Zr2V2SiGe (I4mm)

This crystal was built from HfVGe (I4/mmm) by replacing 50% of the Ge by Si in an ordered pattern, then rearranging the Si and Ge atoms into a pattern of space group I4mm, then replacing Hf by Zr.

r2SCAN: meta-GGA DFT (VASP), gave the structure
HSE06: hybrid DFT (VASP), at the r2SCAN geometry
PBEsol: plane-wave DFT (GPAW), relaxed for itself
PET-OMat-S: machine-learned potential, relaxed for itself

Computing times, on virtual CPUs of a shared Intel Xeon server
Method | k-points | One run
r2SCAN (VASP) | 10×10×10 | not given
r2SCAN (GPAW) | 10×10×10 | 8.9 min on 8 CPUs
PBEsol (GPAW) | 10×10×10 | 2.6 min on 6 CPUs
SCAN (VASP) | 10×10×10 | not given
HSE06 (VASP) | 8×8×8 | not given
PET-OMat-S | n/a | under 1 s on 1 CPU
PBEsol+DMFT (w2dynamics) | 10×10×10 | not given
One run is the wall time to compute the 6-atom cell from scratch, at fixed geometry with those k-points, plus any analysis of its bands, orbitals and charges, which differs between methods. HSE06 (VASP) takes its exact exchange from every second k-point along each axis. DMFT's k-points and times are for primitive cells, which can have fewer atoms, and one run covers its bands and all the iterations of its loop.

HSE06 tends to make a metal's bands too wide and its moments too large, so a GGA is often nearer to measurement. The density of states is a broadened average over interpolated bands, and can be 20% or more from the value at the Fermi level itself.

Method | Formation energy (eV/atom) | Volume per atom (Å³) | Bulk modulus (GPa) | Density of states at E_F (states/eV per atom)
r2SCAN | −0.773 | 16.61 | n/a | 0.50
HSE06 | n/a | n/a | n/a | 0.36
PBEsol | −0.765 | 16.24 | n/a | 0.58
PET-OMat-S | −0.711 | 16.72 | 148 | n/a

It has no band gap in r2SCAN, and the states at the Fermi level are mainly V d and Zr d. It has none in HSE06 either. Dynamical mean-field theory (PBEsol+DMFT in w2dynamics; U = 4.9 eV and J = 0.64 eV on V d) describes the paramagnet at 600 K. Such results depend on U and J. The paramagnet is a Fermi liquid. It has a mass enhancement of 1.2 and no large unscreened d moment.

At 0 K, PET-OMat-S finds no imaginary vibration in a supercell of 24 atoms.

data_Zr2V2SiGe
_symmetry_space_group_name_H-M 'I4mm'
_symmetry_Int_Tables_number 107
_cell_length_a 3.715
_cell_length_b 3.715
_cell_length_c 14.445
_cell_angle_alpha 90
_cell_angle_beta 90
_cell_angle_gamma 90
loop_
_atom_site_label
_atom_site_fract_x
_atom_site_fract_y
_atom_site_fract_z
V1 0 0.5 0.4981
Si1 0 0 0.3746
Ge1 0 0 0.6263
Zr1 0 0 0.1779
Zr2 0 0 0.825